Relaxed structures: CaCu2SiSe3Te

The Se and Te atoms of CaCu2SiSe3Te were arranged in different patterns on the sites that they share. All patterns used one cell of 16 atoms with 8 of these sites, and the atoms and the lattice relaxed.

CaCu2SiSe3Te (Cm), Cm order with 54% unlike pairs, relaxed in PBEsol (Quantum ESPRESSO):
{"group": "Cm", "cell": {"a": 8.094, "b": 8.706, "c": 6.364, "beta": 124.32}, "sites": [["Ca", "2a", 0.4766, 0, 0.6369], ["Cu", "4b", 0.0275, 0.2475, 0.0045], ["Se", "2a", 0.0738, 0, 0.1948], ["Se", "4b", 0.1619, 0.2095, 0.7534], ["Si", "2a", 0.0021, 0, 0.4961], ["Te", "2a", 0.127, 0.5, 0.2605]]}
